Computed properties of Ca2CuSi (Fm-3m)

This crystal was derived from Ca2AgSi (Fm-3m) by replacing Ag by Cu.

How was it computed?
Structure relaxed by r2SCAN in our DFT code. Relaxed separately: the hybrid HSE06 (our DFT code).

Computing times, on virtual CPUs of a shared AMD EPYC server
Method | k-points | One run
r2SCAN (our DFT code) | 10×10×10 | 24 s on 1 CPU
r2SCAN+SOC (our DFT code) | 10×10×10 | 56 s on 1 CPU
TM (VASP) | 10×10×10 | not given
HSE06 (our DFT code) | 8×8×8 | 50 s on 4 CPUs
One run is the wall time to compute the 4-atom cell from scratch, at fixed geometry with those k-points, plus any analysis of its bands, orbitals and charges, which differs between methods.

A machine-learned potential finds that this structure, once disturbed, distorts and gains at least 39 meV per atom. The plasma energy is the unscreened one, from the bands' slopes on the Fermi surface, which was sampled on a fine grid of its own, and not on the k-mesh. It is not the plasmon's energy, which is shifted by transitions between bands. Among metals that have been measured, Drude fits to optical data mostly come within 10% of such values for simple and noble metals. They are up to about 40% lower for transition metals and their compounds, and lower still for strongly correlated ones. The product ρλ of resistivity and mean free path follows from the Fermi surface alone, which was sampled on a fine grid of its own, and not on the k-mesh. It assumes one mean free path λ for all electrons, and gives neither ρ nor λ by itself. The smaller it is, the less resistivity a thin film's or wire's surfaces add. As a guide to real films it is rough: among metals that have been measured, fits to resistivity against thickness match it for some, and are larger for most, at times tenfold. HSE06 tends to make a metal's bands too wide and its moments too large, so a GGA is often nearer to measurement.

What does the calculation predict?
Property | r2SCAN | HSE06
Formation energy (eV/atom) | −0.243 | −0.232
Volume per atom (Å³) | 22.32 | 22.75
Drude plasma energy (mean over directions), in eV | 4.26 | n/a
Resistivity times mean free path, ρλ (mean over directions), in 10⁻¹⁶ Ω m² | 15.9 | n/a

It has no band gap in r2SCAN. It has none in HSE06 either.

What is known of its stability?
At 0 K, PBEsol in our DFT code finds no imaginary vibration at the zone centre, though the machine-learned potential PET-OMAD-S finds it unstable, with imaginary vibration in a supercell of 32 atoms (down to 30i cm⁻¹).

Where are the atoms?
The crystal is cubic (Fm-3m). Its primitive cell in extended XYZ format, in Å:
4
Lattice="0 3.5475 3.5475 3.5475 0 3.5475 3.5475 3.5475 0" pbc="T T T"
Si 3.548 3.548 3.548
Ca 1.774 1.774 1.774
Ca 5.321 5.321 5.321
Cu 0 0 0